Relaxed structures: LaNd3Zr4O14

Biaxial strain was applied to LaNd3Zr4O14 in the (11-20) plane. Positive strain is tensile. Indices refer to the conventional cell of the ordered crystal (R-3m). On the cubic axes of the simpler crystal in which La and Nd aren't told apart, (11-20) is of the type {110}. The atoms and the rest of the lattice relaxed, so that the only stress is the imposed one.

LaNd3Zr4O14 (R-3m), spin-polarized, relaxed in PBEsol (VASP):
{"group": "R-3m", "cell": {"a": 7.512, "c": 18.453}, "sites": [["La", "3a", 0, 0, 0], ["Nd", "9d", 0, 0.5, 0.5], ["O", "6c", 0, 0, 0.1278], ["O", "18h", 0.0519, 0.526, 0.112], ["O", "18h", 0.0535, 0.5267, 0.3619], ["Zr", "3b", 0, 0, 0.5], ["Zr", "9e", 0, 0.5, 0]]}

LaNd3Zr4O14 (R-3m), -1.5% biaxial strain in the (11-20) plane, spin-polarized, relaxed in PBEsol (VASP):
{"group": "C2/m", "cell": {"a": 12.816, "b": 7.604, "c": 7.413, "beta": 125.19}, "sites": [["La", "2d", 0, 0.5, 0.5], ["Nd", "2b", 0, 0.5, 0], ["Nd", "4e", 0.25, 0.25, 0], ["O", "4i", 0.0874, 0, 0.8373], ["O", "4i", 0.13, 0.5, 0.8848], ["O", "4i", 0.1657, 0.5, 0.4136], ["O", "8j", 0.1241, 0.2112, 0.1626], ["O", "8j", 0.125, 0.2105, 0.5878], ["Zr", "2a", 0, 0, 0], ["Zr", "2c", 0, 0, 0.5], ["Zr", "4f", 0.25, 0.25, 0.5]]}

LaNd3Zr4O14 (R-3m), -3% biaxial strain in the (11-20) plane, spin-polarized, relaxed in PBEsol (VASP):
{"group": "C2/m", "cell": {"a": 12.621, "b": 7.697, "c": 7.301, "beta": 125.19}, "sites": [["La", "2d", 0, 0.5, 0.5], ["Nd", "2b", 0, 0.5, 0], ["Nd", "4e", 0.25, 0.25, 0], ["O", "4i", 0.0901, 0, 0.8399], ["O", "4i", 0.1313, 0.5, 0.8871], ["O", "4i", 0.1679, 0.5, 0.4168], ["O", "8j", 0.1231, 0.2115, 0.1608], ["O", "8j", 0.1242, 0.2112, 0.5893], ["Zr", "2a", 0, 0, 0], ["Zr", "2c", 0, 0, 0.5], ["Zr", "4f", 0.25, 0.25, 0.5]]}
